Relaxed structures: Mn3ZnC

In Mn3ZnC, one Zn atom in 7 was replaced by Ga or Cd. All runs used one cell of 35 atoms, in which the atoms and the lattice relaxed.

Mn3ZnC (Pm-3m), spin-polarized, relaxed in r2SCAN:
{"group": "Pm-3m", "cell": {"a": 3.97}, "sites": [["C", "1b", 0.5, 0.5, 0.5], ["Mn", "3c", 0, 0.5, 0.5], ["Zn", "1a", 0, 0, 0]]}

Ga substituting for Zn in Mn3ZnC (Pm-3m), 1 in 7, spin-polarized, relaxed in r2SCAN:
{"group": "R-3", "cell": {"a": 14.866, "c": 6.88}, "sites": [["C", "3b", 0, 0, 0.5], ["C", "18f", 0.0477, 0.8093, 0.1668], ["Ga", "3a", 0, 0, 0], ["Mn", "9e", 0, 0.5, 0], ["Mn", "18f", 0.0236, 0.4049, 0.3342], ["Mn", "18f", 0.0237, 0.9047, 0.3333], ["Mn", "18f", 0.0712, 0.2139, 0.0004], ["Zn", "18f", 0.0476, 0.8092, 0.6661]]}

Ga substituting for Zn in Mn3ZnC (Pm-3m), 1 in 7, spin-polarized, relaxed in PBEsol (doubtful: the result may have an error that comes from the set-up or the analysis):
{"group": "R-3", "cell": {"a": 14.126, "c": 6.539}, "sites": [["C", "3b", 0, 0, 0.5], ["C", "18f", 0.0475, 0.8096, 0.1667], ["Ga", "3a", 0, 0, 0], ["Mn", "9e", 0, 0.5, 0], ["Mn", "18f", 0.0231, 0.9051, 0.3317], ["Mn", "18f", 0.0232, 0.4055, 0.336], ["Mn", "18f", 0.0706, 0.2121, 0.0007], ["Zn", "18f", 0.0475, 0.8091, 0.6651]]}

Cd substituting for Zn in Mn3ZnC (Pm-3m), 1 in 7, spin-polarized, relaxed in r2SCAN:
{"group": "R-3", "cell": {"a": 14.912, "c": 6.903}, "sites": [["C", "3b", 0, 0, 0.5], ["C", "18f", 0.0477, 0.8095, 0.1668], ["Cd", "3a", 0, 0, 0], ["Mn", "9e", 0, 0.5, 0], ["Mn", "18f", 0.0241, 0.4043, 0.3318], ["Mn", "18f", 0.0245, 0.9033, 0.3384], ["Mn", "18f", 0.0729, 0.2184, 0.9995], ["Zn", "18f", 0.0474, 0.8096, 0.6677]]}

Cd substituting for Zn in Mn3ZnC (Pm-3m), 1 in 7, spin-polarized, relaxed in PBEsol (doubtful: the result may have an error that comes from the set-up or the analysis):
{"group": "R-3", "cell": {"a": 14.212, "c": 6.59}, "sites": [["C", "3b", 0, 0, 0.5], ["C", "18f", 0.048, 0.8094, 0.1662], ["Cd", "3a", 0, 0, 0], ["Mn", "9e", 0, 0.5, 0], ["Mn", "18f", 0.0253, 0.9034, 0.3388], ["Mn", "18f", 0.0256, 0.4035, 0.3272], ["Mn", "18f", 0.0741, 0.2212, 0.9977], ["Zn", "18f", 0.0472, 0.8101, 0.6699]]}
